ZrGeO4 (I-4m2)

This crystal was derived from ZrTiO4 (I-4m2; itself made from TiO2 by substitution) by replacing Ti by Ge.

How was it computed?
The geometry is from PBEsol (Quantum ESPRESSO, 45 Ry cutoff) under symmetry constraints. Single-point runs followed with TASK (GPAW). Values from the machine-learned potential MACE-MPA-0 follow a separate relaxation.

Computing times, on virtual CPUs of a shared server
Method | k-points | One run
PBEsol (Quantum ESPRESSO) | 6×6×6 | 71 s on 1 CPU
TASK (GPAW) | 6×6×6 | not given
MACE-MPA-0 | n/a | under 1 s on 1 CPU
One run is the wall time to compute the 6-atom cell from scratch, at fixed geometry with those k-points, plus any analysis of its bands, orbitals and charges, which differs between methods.

What does the calculation predict?
Method | Band gap (eV) | Formation energy (eV/atom) | Volume per atom (Å³) | Bulk modulus (GPa)
PBEsol | 3.08 | −2.525 | 12.44 | n/a
MACE-MPA-0 | n/a | −2.544 | 12.97 | 164
TASK | 4.41 | n/a | n/a | n/a

In PBEsol the gap is indirect; the valence edge is mainly O p; the conduction edge is mainly Ge s, O p and O s. The force field rigid-ion Morse disagrees on the bulk modulus, giving 217 GPa.

What has been measured?
A sample of this composition has been made, with a cell that fits I41/amd (Hirano et al., 2002).

What is known of its stability?
At 0 K, MACE-MPA-0 finds no imaginary vibration in a supercell of 48 atoms.

Where are the atoms?
The crystal is tetragonal (I-4m2). Its primitive cell in JSON:
{"lattice_angstrom": [[0.0, -3.819, 0.0], [-3.819, 0.0, 0.0], [1.9095, -1.9095, -5.1183]], "species": ["O", "O", "O", "O", "Ge", "Zr"], "fractional": [[0.9345, 0.5655, 0.131], [0.2122, 0.7878, 0.5755], [0.5655, 0.9345, 0.869], [0.7878, 0.2122, 0.4245], [0.75, 0.75, 0.5], [0.0, 0.0, 0.0]]}